Relaxed structures: Ru3Ni

Hydrostatic pressure was applied to Ru3Ni. The atoms and the lattice relaxed at each pressure.

Ru3Ni (Pmmm), at 2.5 GPa, relaxed in PBEsol (VASP):
{"group": "Pmmm", "cell": {"a": 2.635, "b": 3.696, "c": 5.169}, "sites": [["Ni", "1a", 0, 0, 0], ["Ru", "1c", 0, 0, 0.5], ["Ru", "2t", 0.5, 0.5, 0.2423]]}

Ru3Ni (Pmmm), at 5 GPa, relaxed in PBEsol (VASP):
{"group": "Pmmm", "cell": {"a": 2.628, "b": 3.686, "c": 5.157}, "sites": [["Ni", "1a", 0, 0, 0], ["Ru", "1c", 0, 0, 0.5], ["Ru", "2t", 0.5, 0.5, 0.2422]]}

Ru3Ni (Pmmm), at 7.5 GPa, relaxed in PBEsol (VASP):
{"group": "Pmmm", "cell": {"a": 2.622, "b": 3.677, "c": 5.145}, "sites": [["Ni", "1a", 0, 0, 0], ["Ru", "1c", 0, 0, 0.5], ["Ru", "2t", 0.5, 0.5, 0.2421]]}
